Monoclinic Fe2Nb2O7 from first principles

The starting structure is a calculated one from the Open Quantum Materials Database.

r2SCAN: meta-GGA DFT (our DFT code), gave the structure
HSE06: hybrid DFT (VASP), at the r2SCAN geometry
PBEsol: plane-wave DFT (our DFT code), relaxed for itself

Computing times, on virtual CPUs of a shared AMD EPYC server
Method | k-points | One run
r2SCAN (our DFT code) | 6×6×5 | 1.9 min on 1 CPU
r2SCAN (VASP) | 6×6×5 | not given
PBEsol (our DFT code) | 6×6×5 | 61 s on 1 CPU
r2SCAN (our DFT code, second run) | 6×6×5 | 68 s on 1 CPU
HSE06 (VASP) | 3×3×3 | not given
PBEsol+DMFT (w2dynamics) | 8×8×6 | not given
One run is the wall time to compute the 11-atom cell from scratch, at fixed geometry with those k-points, plus any analysis of its bands, orbitals and charges, which differs between methods. DMFT's k-points and times are for primitive cells, which can have fewer atoms, and one run covers its bands and all the iterations of its loop.

Bulk Fe2Nb2O7 was computed with parallel spins. At its relaxed geometry under PBEsol, the lower of two antiparallel starts ends within 15 meV per magnetic atom, so the true order is left open.

The crystal is monoclinic (C2/m). Its primitive cell in POSCAR format:
Fe2Nb2O7
1.0
3.2986 -4.0658 -0.0952
3.2986 4.0658 -0.0952
-1.1129 0 5.5079
O Fe Nb
7 2 2
Direct
0 0 0.5
0.4416 0.4416 0.7052
0.5584 0.5584 0.2948
0.0256 0.4007 0.2007
0.9744 0.5993 0.7993
0.5993 0.9744 0.7993
0.4007 0.0256 0.2007
0.6592 0.3408 0
0.3408 0.6592 0
0.2475 0.2475 0.3851
0.7525 0.7525 0.6149

Property | r2SCAN | HSE06 | PBEsol
Band gap (eV) | 0.49 | 1.14 | 0.23
Formation energy (eV/atom) | −2.244 | n/a | −1.977
Spin moment per atom (μB) | 0.73 | 0.73 | 0.73
Volume per atom (Å³) | 13.35 | n/a | 13.12
Highest phonon at Γ (cm⁻¹) | n/a | n/a | 863

In r2SCAN the valence edge is mainly Fe d; the conduction edge is mainly Fe d. The hybrid HSE06 in our DFT code has no result, as its electronic state failed the program's own checks. The hybrid HSEsol in our DFT code has no result, as its electronic state failed the program's own checks. Dynamical mean-field theory (PBEsol+DMFT in w2dynamics; U = 7.2 eV and J = 0.82 eV on Fe d; a static U of 8 eV on O p) describes the paramagnet at 600 K. Such results depend on U and J, and a gap is typically 0.6 eV off. The paramagnet is an insulator, whose states are 91% Fe d just below the gap and 1% just above. It has a gap of about 1.6 eV and unscreened d moments of up to 3.8 μB.

At 0 K, PBEsol finds it unstable, with imaginary vibration at the zone centre (down to 113i cm⁻¹).